Relaxed structures: Ta2Sn2S7Se

Shear strain was applied to Ta2Sn2S7Se between [11-20] and [1-100]. The strain is the decrease of the right angle between them, in hundredths of a radian. Only the atoms relaxed in the strained cells.

Ta2Sn2S7Se (P3m1), +1.5% shear strain between [11-20] and [1-100], relaxed in r2SCAN+rVV10:
12
Lattice="1.7892 3.0725 0 1.7433 -3.046 0 0 0 -23.9917" pbc="T T T"
Sn 0.013 -0.001 -23.984
S 1.784 1.032 -22.471
Se 1.776 -1.006 -19.428
Ta 0.008 0.001 -17.798
S 1.772 1.034 -16.371
S 1.758 -1.005 -13.468
Ta 3.524 0.028 -12.021
S 1.756 1.034 -10.576
S 1.75 -1.007 -7.619
Sn 3.52 0.026 -6.11
S 1.758 1.032 -4.6
S 1.776 -1.008 -1.5

Ta2Sn2S7Se (P3m1), +1.5% shear strain between [11-20] and [1-100], relaxed in rVV10:
12
Lattice="1.8194 3.1244 0 1.7728 -3.0974 0 0 0 -23.7825" pbc="T T T"
S 1.813 1.05 -22.236
Se 1.803 -1.023 -19.305
Ta 0.006 0 -17.648
S 1.8 1.05 -16.212
S 1.788 -1.023 -13.365
Ta 3.584 0.028 -11.906
S 1.787 1.051 -10.451
S 1.781 -1.023 -7.587
Sn 3.582 0.027 -6.048
S 1.79 1.051 -4.508
S 1.805 -1.025 -1.537
Sn 0.013 -0.001 -0.001

Ta2Sn2S7Se (P3m1), +3% shear strain between [11-20] and [1-100], relaxed in r2SCAN+rVV10:
12
Lattice="1.8122 3.0858 0 1.7204 -3.0328 0 0 0 -23.9917" pbc="T T T"
Sn 0.015 -0.001 -23.984
S 1.789 1.045 -22.471
Se 1.782 -0.993 -19.428
Ta 0.013 0 -17.798
S 1.775 1.047 -16.371
S 1.753 -0.995 -13.469
Ta 3.519 0.052 -12.022
S 1.75 1.045 -10.576
S 1.745 -0.991 -7.619
Sn 3.52 0.055 -6.11
S 1.761 1.049 -4.599
S 1.774 -0.995 -1.5

Ta2Sn2S7Se (P3m1), +3% shear strain between [11-20] and [1-100], relaxed in rVV10:
12
Lattice="1.8427 3.1378 0 1.7494 -3.084 0 0 0 -23.7825" pbc="T T T"
S 1.83 1.062 -22.236
Se 1.81 -1.01 -19.305
Ta 0.011 -0.001 -17.648
S 1.804 1.063 -16.212
S 1.781 -1.009 -13.365
Ta 3.577 0.056 -11.907
S 1.779 1.065 -10.451
S 1.767 -1.009 -7.587
Sn 3.572 0.055 -6.047
S 1.784 1.066 -4.508
S 1.813 -1.013 -1.537
Sn 0.025 -0.002 -0.001

Ta2Sn2S7Se (P3m1), +4.5% shear strain between [11-20] and [1-100], relaxed in r2SCAN+rVV10:
12
Lattice="1.8351 3.099 0 1.6974 -3.0195 0 0 0 -23.9917" pbc="T T T"
Sn 0.017 -0.003 -23.984
S 1.795 1.057 -22.469
Se 1.786 -0.98 -19.427
Ta 0.016 0 -17.797
S 1.778 1.059 -16.37
S 1.751 -0.982 -13.47
Ta 3.516 0.078 -12.022
S 1.746 1.058 -10.577
S 1.739 -0.976 -7.62
Sn 3.517 0.085 -6.11
S 1.762 1.065 -4.599
S 1.772 -0.984 -1.499

Ta2Sn2S7Se (P3m1), +4.5% shear strain between [11-20] and [1-100], relaxed in rVV10:
12
Lattice="1.8661 3.1513 0 1.7261 -3.0705 0 0 0 -23.7825" pbc="T T T"
S 1.845 1.075 -22.236
Se 1.816 -0.997 -19.305
Ta 0.017 -0.001 -17.648
S 1.809 1.077 -16.212
S 1.772 -0.995 -13.366
Ta 3.569 0.083 -11.907
S 1.77 1.079 -10.451
S 1.754 -0.995 -7.587
Sn 3.564 0.083 -6.047
S 1.781 1.081 -4.508
S 1.82 -1.001 -1.537
Sn 0.036 -0.004 -0.001
